Relaxed structures: BaSrPdGa

In BaSrPdGa at 2 GPa, every Pd atom was replaced by Ni or Pt. Each began in the structure of BaSrPdGa, and the atoms and the lattice relaxed at 2 GPa within its symmetry.

BaSrPdGa (R3m), at 2 GPa, relaxed in PBEsol (our DFT code):
{"group": "R3m", "cell": {"a": 4.381, "c": 22.913}, "sites": [["Ba", "3a", 0, 0, 0.0039], ["Ga", "3a", 0, 0, 0.2447], ["Pd", "3a", 0, 0, 0.5783], ["Sr", "3a", 0, 0, 0.8269]]}

BaSrPdGa (R3m), at 2 GPa, relaxed in LDA (Quantum ESPRESSO):
{"group": "R3m", "cell": {"a": 4.344, "c": 22.26}, "sites": [["Ba", "3a", 0, 0, 0.0052], ["Ga", "3a", 0, 0, 0.2446], ["Pd", "3a", 0, 0, 0.5775], ["Sr", "3a", 0, 0, 0.8265]]}

BaSrPdGa (R3m), at 2 GPa, relaxed in MS1 (VASP):
{"group": "R3m", "cell": {"a": 4.4, "c": 23.993}, "sites": [["Ba", "3a", 0, 0, 0.9974], ["Ga", "3a", 0, 0, 0.7565], ["Pd", "3a", 0, 0, 0.4203], ["Sr", "3a", 0, 0, 0.172]]}

BaSrPdGa (R3m), at 2 GPa, relaxed in HSE03 (our DFT code):
{"group": "R3m", "cell": {"a": 4.459, "c": 23.541}, "sites": [["Ba", "3a", 0, 0, 0.9973], ["Ga", "3a", 0, 0, 0.7552], ["Pd", "3a", 0, 0, 0.4219], ["Sr", "3a", 0, 0, 0.1717]]}

BaSrNiGa (R3m), at 2 GPa, relaxed in PBEsol (our DFT code):
{"group": "R3m", "cell": {"a": 4.188, "c": 23.458}, "sites": [["Ba", "3a", 0, 0, 0.0031], ["Ga", "3a", 0, 0, 0.2446], ["Ni", "3a", 0, 0, 0.5792], ["Sr", "3a", 0, 0, 0.8268]]}

BaSrNiGa (R3m), at 2 GPa, relaxed in r2SCAN (our DFT code):
{"group": "R3m", "cell": {"a": 4.202, "c": 24.657}, "sites": [["Ba", "3a", 0, 0, 0.0023], ["Ga", "3a", 0, 0, 0.2446], ["Ni", "3a", 0, 0, 0.5791], ["Sr", "3a", 0, 0, 0.8278]]}

BaSrNiGa (R3m), at 2 GPa, relaxed in HSE06 (our DFT code):
{"group": "R3m", "cell": {"a": 4.278, "c": 23.986}, "sites": [["Ba", "3a", 0, 0, 0.0017], ["Ga", "3a", 0, 0, 0.2448], ["Ni", "3a", 0, 0, 0.579], ["Sr", "3a", 0, 0, 0.8284]]}

BaSrNiGa (R3m), at 2 GPa, relaxed in HSE03 (our DFT code):
{"group": "R3m", "cell": {"a": 4.275, "c": 23.977}, "sites": [["Ba", "3a", 0, 0, 0.0019], ["Ga", "3a", 0, 0, 0.2448], ["Ni", "3a", 0, 0, 0.579], ["Sr", "3a", 0, 0, 0.8282]]}

BaSrPtGa (R3m), at 2 GPa, relaxed in PBEsol (our DFT code):
{"group": "R3m", "cell": {"a": 4.394, "c": 22.672}, "sites": [["Ba", "3a", 0, 0, 0.0029], ["Ga", "3a", 0, 0, 0.2445], ["Pt", "3a", 0, 0, 0.5784], ["Sr", "3a", 0, 0, 0.828]]}

BaSrPtGa (R3m), at 2 GPa, relaxed in LDA (Quantum ESPRESSO):
{"group": "R3m", "cell": {"a": 4.353, "c": 22.137}, "sites": [["Ba", "3a", 0, 0, 0.0045], ["Ga", "3a", 0, 0, 0.2444], ["Pt", "3a", 0, 0, 0.5776], ["Sr", "3a", 0, 0, 0.8273]]}

BaSrPtGa (R3m), at 2 GPa, relaxed in r2SCAN (our DFT code):
{"group": "R3m", "cell": {"a": 4.402, "c": 23.899}, "sites": [["Ba", "3a", 0, 0, 0.0018], ["Ga", "3a", 0, 0, 0.2443], ["Pt", "3a", 0, 0, 0.5784], ["Sr", "3a", 0, 0, 0.8292]]}

BaSrPtGa (R3m), at 2 GPa, relaxed in MS1 (VASP):
{"group": "R3m", "cell": {"a": 4.398, "c": 23.866}, "sites": [["Ba", "3a", 0, 0, 0.0012], ["Ga", "3a", 0, 0, 0.2436], ["Pt", "3a", 0, 0, 0.5797], ["Sr", "3a", 0, 0, 0.8293]]}

BaSrPtGa (R3m), at 2 GPa, relaxed in HSE06 (our DFT code):
{"group": "R3m", "cell": {"a": 4.419, "c": 23.804}, "sites": [["Ba", "3a", 0, 0, 0.9981], ["Ga", "3a", 0, 0, 0.7555], ["Pt", "3a", 0, 0, 0.4215], ["Sr", "3a", 0, 0, 0.1711]]}

BaSrPtGa (R3m), at 2 GPa, relaxed in HSE03 (our DFT code):
{"group": "R3m", "cell": {"a": 4.418, "c": 23.782}, "sites": [["Ba", "3a", 0, 0, 0.9979], ["Ga", "3a", 0, 0, 0.7555], ["Pt", "3a", 0, 0, 0.4216], ["Sr", "3a", 0, 0, 0.1713]]}
